Relaxed structures: Ti2NBr

Biaxial strain was applied to Ti2NBr in the (0001) plane. Positive strain is tensile. Indices refer to the conventional cell of the ordered crystal (P-6m2). The atoms and the rest of the lattice relaxed, so that the only stress is the imposed one.

Ti2NBr (P-6m2), relaxed in PBEsol:
{"group": "P-6m2", "cell": {"a": 3.065, "c": 6.463}, "sites": [["Br", "1b", 0, 0, 0.5], ["N", "1a", 0, 0, 0], ["Ti", "2i", "2/3", "1/3", 0.196]]}

Ti2NBr (P-6m2), -2% biaxial strain in the (0001) plane, relaxed in PBEsol:
{"group": "P-6m2", "cell": {"a": 3.004, "c": 6.518}, "sites": [["Br", "1b", 0, 0, 0.5], ["N", "1a", 0, 0, 0], ["Ti", "2i", "2/3", "1/3", 0.1962]]}

Ti2NBr (P-6m2), -1% biaxial strain in the (0001) plane, relaxed in PBEsol:
{"group": "P-6m2", "cell": {"a": 3.035, "c": 6.49}, "sites": [["Br", "1b", 0, 0, 0.5], ["N", "1a", 0, 0, 0], ["Ti", "2i", "2/3", "1/3", 0.1961]]}

Ti2NBr (P-6m2), +1% biaxial strain in the (0001) plane, relaxed in PBEsol:
{"group": "P-6m2", "cell": {"a": 3.096, "c": 6.439}, "sites": [["Br", "1b", 0, 0, 0.5], ["N", "1a", 0, 0, 0], ["Ti", "2i", "2/3", "1/3", 0.1958]]}

Ti2NBr (P-6m2), +2% biaxial strain in the (0001) plane, relaxed in PBEsol:
{"group": "P-6m2", "cell": {"a": 3.127, "c": 6.416}, "sites": [["Br", "1b", 0, 0, 0.5], ["N", "1a", 0, 0, 0], ["Ti", "2i", "2/3", "1/3", 0.1957]]}

Ti2NBr (P-6m2), +2% biaxial strain in the (0001) plane, other dimensions held, relaxed in PBEsol:
{"group": "P-6m2", "cell": {"a": 3.127, "c": 6.463}, "sites": [["Br", "1b", 0, 0, 0.5], ["N", "1a", 0, 0, 0], ["Ti", "2i", "2/3", "1/3", 0.1948]]}
